Relaxed structures: GaB7N8

Hydrostatic pressure was applied to GaB7N8. The atoms and the lattice relaxed at each pressure.

GaB7N8 (Imm2), unstable to distortion according to a learned potential, relaxed in r2SCAN+D4 (VASP):
{"group": "Imm2", "cell": {"a": 2.579, "b": 26.675, "c": 4.546}, "sites": [["B", "2a", 0, 0, 0.9901], ["B", "4d", 0, 0.1248, 0.0071], ["B", "4d", 0, 0.25, 0.9978], ["B", "4d", 0, 0.375, 0.0082], ["Ga", "2b", 0, 0.5, 0.9773], ["N", "2a", 0, 0, 0.7016], ["N", "2b", 0, 0.5, 0.613], ["N", "4d", 0, 0.1247, 0.3406], ["N", "4d", 0, 0.25, 0.6649], ["N", "4d", 0, 0.3748, 0.3404]]}

GaB7N8 (Imm2), at 0.5 GPa, relaxed in r2SCAN+D3(BJ) (VASP):
{"group": "Imm2", "cell": {"a": 2.576, "b": 26.236, "c": 4.544}, "sites": [["B", "2a", 0, 0, 0.0138], ["B", "4d", 0, 0.1251, 0.9916], ["B", "4d", 0, 0.25, 0.0009], ["B", "4d", 0, 0.3747, 0.9905], ["Ga", "2b", 0, 0.5, 0.0268], ["N", "2a", 0, 0, 0.3022], ["N", "2b", 0, 0.5, 0.391], ["N", "4d", 0, 0.1249, 0.6581], ["N", "4d", 0, 0.25, 0.3337], ["N", "4d", 0, 0.3746, 0.6583]]}

GaB7N8 (Imm2), at 0.5 GPa, relaxed in rev-vdW-DF2 (VASP):
{"group": "Imm2", "cell": {"a": 2.588, "b": 26.068, "c": 4.563}, "sites": [["B", "2a", 0, 0, 0.0097], ["B", "4d", 0, 0.1254, 0.993], ["B", "4d", 0, 0.25, 0.0018], ["B", "4d", 0, 0.3743, 0.9919], ["Ga", "2b", 0, 0.5, 0.0232], ["N", "2a", 0, 0, 0.2983], ["N", "2b", 0, 0.5, 0.3876], ["N", "4d", 0, 0.1254, 0.6596], ["N", "4d", 0, 0.25, 0.3346], ["N", "4d", 0, 0.3742, 0.6597]]}

GaB7N8 (Imm2), at 0.5 GPa, relaxed in r2SCAN+D4 (VASP):
{"group": "Imm2", "cell": {"a": 2.577, "b": 26.304, "c": 4.544}, "sites": [["B", "2a", 0, 0, 0.0127], ["B", "4d", 0, 0.1249, 0.9922], ["B", "4d", 0, 0.25, 0.0008], ["B", "4d", 0, 0.3749, 0.9911], ["Ga", "2b", 0, 0.5, 0.0256], ["N", "2a", 0, 0, 0.3012], ["N", "2b", 0, 0.5, 0.3898], ["N", "4d", 0, 0.1248, 0.6587], ["N", "4d", 0, 0.25, 0.3337], ["N", "4d", 0, 0.3747, 0.6589]]}

GaB7N8 (Imm2), at 1 GPa, relaxed in r2SCAN+D3(BJ) (VASP):
{"group": "Imm2", "cell": {"a": 2.575, "b": 25.926, "c": 4.542}, "sites": [["B", "2a", 0, 0, 0.0137], ["B", "4d", 0, 0.1251, 0.9918], ["B", "4d", 0, 0.25, 0.0007], ["B", "4d", 0, 0.3747, 0.9905], ["Ga", "2b", 0, 0.5, 0.0268], ["N", "2a", 0, 0, 0.3021], ["N", "2b", 0, 0.5, 0.391], ["N", "4d", 0, 0.1249, 0.6582], ["N", "4d", 0, 0.25, 0.3335], ["N", "4d", 0, 0.3745, 0.6584]]}

GaB7N8 (Imm2), at 1 GPa, relaxed in rev-vdW-DF2 (VASP):
{"group": "Imm2", "cell": {"a": 2.587, "b": 25.754, "c": 4.561}, "sites": [["B", "2a", 0, 0, 0.0093], ["B", "4d", 0, 0.1255, 0.9929], ["B", "4d", 0, 0.25, 0.0023], ["B", "4d", 0, 0.3743, 0.9918], ["Ga", "2b", 0, 0.5, 0.0228], ["N", "2a", 0, 0, 0.2979], ["N", "2b", 0, 0.5, 0.3872], ["N", "4d", 0, 0.1254, 0.6595], ["N", "4d", 0, 0.25, 0.3351], ["N", "4d", 0, 0.3742, 0.6597]]}

GaB7N8 (Imm2), at 1 GPa, relaxed in r2SCAN+D4 (VASP):
{"group": "Imm2", "cell": {"a": 2.576, "b": 25.98, "c": 4.542}, "sites": [["B", "2a", 0, 0, 0.0125], ["B", "4d", 0, 0.125, 0.9923], ["B", "4d", 0, 0.25, 0.0008], ["B", "4d", 0, 0.3748, 0.9911], ["Ga", "2b", 0, 0.5, 0.0254], ["N", "2a", 0, 0, 0.301], ["N", "2b", 0, 0.5, 0.3896], ["N", "4d", 0, 0.1249, 0.6588], ["N", "4d", 0, 0.25, 0.3336], ["N", "4d", 0, 0.3746, 0.659]]}

GaB7N8 (Imm2), at 1.5 GPa, relaxed in r2SCAN+D3(BJ) (VASP):
{"group": "Imm2", "cell": {"a": 2.574, "b": 25.657, "c": 4.54}, "sites": [["B", "2a", 0, 0, 0.014], ["B", "4d", 0, 0.1251, 0.992], ["B", "4d", 0, 0.25, 0.9998], ["B", "4d", 0, 0.3747, 0.9908], ["Ga", "2b", 0, 0.5, 0.0272], ["N", "2a", 0, 0, 0.3024], ["N", "2b", 0, 0.5, 0.3914], ["N", "4d", 0, 0.125, 0.6585], ["N", "4d", 0, 0.25, 0.3327], ["N", "4d", 0, 0.3745, 0.6587]]}

GaB7N8 (Imm2), at 1.5 GPa, relaxed in rev-vdW-DF2 (VASP):
{"group": "Imm2", "cell": {"a": 2.585, "b": 25.477, "c": 4.559}, "sites": [["B", "2a", 0, 0, 0.0097], ["B", "4d", 0, 0.1255, 0.9931], ["B", "4d", 0, 0.25, 0.0016], ["B", "4d", 0, 0.3743, 0.9919], ["Ga", "2b", 0, 0.5, 0.0233], ["N", "2a", 0, 0, 0.2983], ["N", "2b", 0, 0.5, 0.3877], ["N", "4d", 0, 0.1254, 0.6596], ["N", "4d", 0, 0.25, 0.3344], ["N", "4d", 0, 0.3741, 0.6598]]}

GaB7N8 (Imm2), at 1.5 GPa, relaxed in r2SCAN+D4 (VASP):
{"group": "Imm2", "cell": {"a": 2.574, "b": 25.687, "c": 4.54}, "sites": [["B", "2a", 0, 0, 0.0132], ["B", "4d", 0, 0.125, 0.9923], ["B", "4d", 0, 0.25, 0.0001], ["B", "4d", 0, 0.3747, 0.9911], ["Ga", "2b", 0, 0.5, 0.0262], ["N", "2a", 0, 0, 0.3017], ["N", "2b", 0, 0.5, 0.3904], ["N", "4d", 0, 0.1249, 0.6588], ["N", "4d", 0, 0.25, 0.3329], ["N", "4d", 0, 0.3745, 0.659]]}
